BaSc2Y (P4/mmm)

BaSc2Y was modelled from BaCa2Y (P4/mmm) by replacing Ca by Sc.

Structure relaxed by r2SCAN in our DFT code. Relaxed separately: the hybrid HSE06 (our DFT code).

Computing times, on virtual CPUs of a shared AMD EPYC server
Method | k-points | One run
r2SCAN (our DFT code) | 9×9×4 | 28 s on 1 CPU
r2SCAN+SOC (our DFT code) | 9×9×4 | 3.3 min on 1 CPU
rMS-RPBEl (VASP) | 9×9×4 | not given
HSE03 (our DFT code) | 7×7×3 | 26 s on 2 CPUs
HSE06 (our DFT code) | 7×7×3 | 26 s on 2 CPUs
One run is the wall time to compute the 4-atom cell from scratch, at fixed geometry with those k-points, plus any analysis of its bands, orbitals and charges, which differs between methods.

A machine-learned potential finds that this structure, once disturbed, distorts and gains at least 53 meV per atom. The plasma energy is the unscreened one, from the bands' slopes on the Fermi surface, which was sampled on a fine grid of its own, and not on the k-mesh. It is not the plasmon's energy, which is shifted by transitions between bands. Among metals that have been measured, Drude fits to optical data mostly come within 10% of such values for simple and noble metals. They are up to about 40% lower for transition metals and their compounds, and lower still for strongly correlated ones. The mean over directions is a root mean square, and can be far from the value in any one direction: here the values in the basal plane and along c differ by a factor of up to 2.0. The product ρλ of resistivity and mean free path follows from the Fermi surface alone, which was sampled on a fine grid of its own, and not on the k-mesh. It assumes one mean free path λ for all electrons, and gives neither ρ nor λ by itself. The smaller it is, the less resistivity a thin film's or wire's surfaces add. As a guide to real films it is rough: among metals that have been measured, fits to resistivity against thickness match it for some, and are larger for most, at times tenfold. The mean over directions is a harmonic one, and can be far from the value in any one direction: here the values in the basal plane and along c differ by a factor of up to 2.9. HSE06 tends to make a metal's bands too wide and its moments too large, so a GGA is often nearer to measurement.

The crystal is tetragonal (P4/mmm). Its primitive cell in POSCAR format:
BaSc2Y
1.0
4.0268 0 0
0 4.0268 0
0 0 8.5067
Sc Y Ba
2 1 1
Direct
0.5 0.5 0.3007
0.5 0.5 0.6993
0 0 0.5
0 0 0

At 0 K, r2SCAN finds no imaginary vibration at the zone centre, though the machine-learned potential MACE-MPA-0 finds almost no stiffness against one strain. In r2SCAN it is unstable against its elements.

Method | Formation energy (eV/atom) | Volume per atom (Å³) | Drude plasma energy (mean over directions), in eV | Resistivity times mean free path, ρλ (mean over directions), in 10⁻¹⁶ Ω m²
r2SCAN | 0.265 | 34.48 | 2.58 | 16.3
HSE06 | 0.266 | 34.98 | n/a | n/a

It has no band gap in r2SCAN, and the states at the Fermi level are mainly Sc d and Y d. It has none in HSE03 or HSE06 either. PBEsol in our DFT code disagrees on the volume per atom, giving 31.65 Å³.